Relaxed structures: Nb2WMo4

A uniaxial stress strained Nb2WMo4 along [010]. Positive strain is tensile. Indices refer to the conventional cell of the ordered crystal (Fmm2). The atoms and the rest of the lattice relaxed, so that the only stress is the imposed one.

Nb2WMo4 (Fmm2), relaxed in PBEsol (VASP):
{"group": "Fmm2", "cell": {"a": 3.167, "b": 4.49, "c": 31.346}, "sites": [["Mo", "4a", 0, 0, 0.2861], ["Mo", "4a", 0, 0, 0.5717], ["Mo", "4a", 0, 0, 0.7167], ["Mo", "4a", 0, 0, 0.856], ["Nb", "4a", 0, 0, 0.1441], ["Nb", "4a", 0, 0, 0.9993], ["W", "4a", 0, 0, 0.426]]}

Nb2WMo4 (Fmm2), +1.2% uniaxial strain along [010], relaxed in r2SCAN (VASP):
{"group": "Fmm2", "cell": {"a": 3.185, "b": 4.577, "c": 31.404}, "sites": [["Mo", "4a", 0, 0, 0.2862], ["Mo", "4a", 0, 0, 0.5717], ["Mo", "4a", 0, 0, 0.7168], ["Mo", "4a", 0, 0, 0.8561], ["Nb", "4a", 0, 0, 0.1441], ["Nb", "4a", 0, 0, 0.9992], ["W", "4a", 0, 0, 0.4259]]}

Nb2WMo4 (Fmm2), +1.2% uniaxial strain along [010], relaxed in PBEsol (VASP):
{"group": "Fmm2", "cell": {"a": 3.161, "b": 4.543, "c": 31.166}, "sites": [["Mo", "4a", 0, 0, 0.2861], ["Mo", "4a", 0, 0, 0.5718], ["Mo", "4a", 0, 0, 0.7166], ["Mo", "4a", 0, 0, 0.8561], ["Nb", "4a", 0, 0, 0.144], ["Nb", "4a", 0, 0, 0.9994], ["W", "4a", 0, 0, 0.4261]]}

Nb2WMo4 (Fmm2), +2.4% uniaxial strain along [010], relaxed in r2SCAN (VASP):
{"group": "Fmm2", "cell": {"a": 3.179, "b": 4.632, "c": 31.218}, "sites": [["Mo", "4a", 0, 0, 0.2861], ["Mo", "4a", 0, 0, 0.5717], ["Mo", "4a", 0, 0, 0.7167], ["Mo", "4a", 0, 0, 0.8561], ["Nb", "4a", 0, 0, 0.144], ["Nb", "4a", 0, 0, 0.9994], ["W", "4a", 0, 0, 0.426]]}

Nb2WMo4 (Fmm2), +2.4% uniaxial strain along [010], relaxed in PBEsol (VASP):
{"group": "Fmm2", "cell": {"a": 3.155, "b": 4.597, "c": 30.998}, "sites": [["Mo", "4a", 0, 0, 0.286], ["Mo", "4a", 0, 0, 0.5718], ["Mo", "4a", 0, 0, 0.7166], ["Mo", "4a", 0, 0, 0.8561], ["Nb", "4a", 0, 0, 0.144], ["Nb", "4a", 0, 0, 0.9995], ["W", "4a", 0, 0, 0.4261]]}

Nb2WMo4 (Fmm2), +3.6% uniaxial strain along [010], relaxed in r2SCAN (VASP):
{"group": "Fmm2", "cell": {"a": 3.174, "b": 4.686, "c": 31.041}, "sites": [["Mo", "4a", 0, 0, 0.286], ["Mo", "4a", 0, 0, 0.5717], ["Mo", "4a", 0, 0, 0.7166], ["Mo", "4a", 0, 0, 0.8562], ["Nb", "4a", 0, 0, 0.1439], ["Nb", "4a", 0, 0, 0.9995], ["W", "4a", 0, 0, 0.4261]]}

Nb2WMo4 (Fmm2), +3.6% uniaxial strain along [010], relaxed in PBEsol (VASP):
{"group": "Fmm2", "cell": {"a": 3.149, "b": 4.651, "c": 30.839}, "sites": [["Mo", "4a", 0, 0, 0.286], ["Mo", "4a", 0, 0, 0.5718], ["Mo", "4a", 0, 0, 0.7165], ["Mo", "4a", 0, 0, 0.8561], ["Nb", "4a", 0, 0, 0.1439], ["Nb", "4a", 0, 0, 0.9996], ["W", "4a", 0, 0, 0.4262]]}

Nb2WMo4 (Fmm2), +3.6% uniaxial strain along [010], other dimensions held, relaxed in r2SCAN (VASP):
{"group": "Fmm2", "cell": {"a": 3.19, "b": 4.686, "c": 31.601}, "sites": [["Mo", "4a", 0, 0, 0.2862], ["Mo", "4a", 0, 0, 0.5717], ["Mo", "4a", 0, 0, 0.717], ["Mo", "4a", 0, 0, 0.8562], ["Nb", "4a", 0, 0, 0.1441], ["Nb", "4a", 0, 0, 0.9992], ["W", "4a", 0, 0, 0.4258]]}

Nb2WMo4 (Fmm2), +3.6% uniaxial strain along [010], other dimensions held, relaxed in PBEsol (VASP):
{"group": "Fmm2", "cell": {"a": 3.167, "b": 4.651, "c": 31.346}, "sites": [["Mo", "4a", 0, 0, 0.2861], ["Mo", "4a", 0, 0, 0.5717], ["Mo", "4a", 0, 0, 0.7168], ["Mo", "4a", 0, 0, 0.8561], ["Nb", "4a", 0, 0, 0.144], ["Nb", "4a", 0, 0, 0.9993], ["W", "4a", 0, 0, 0.4259]]}
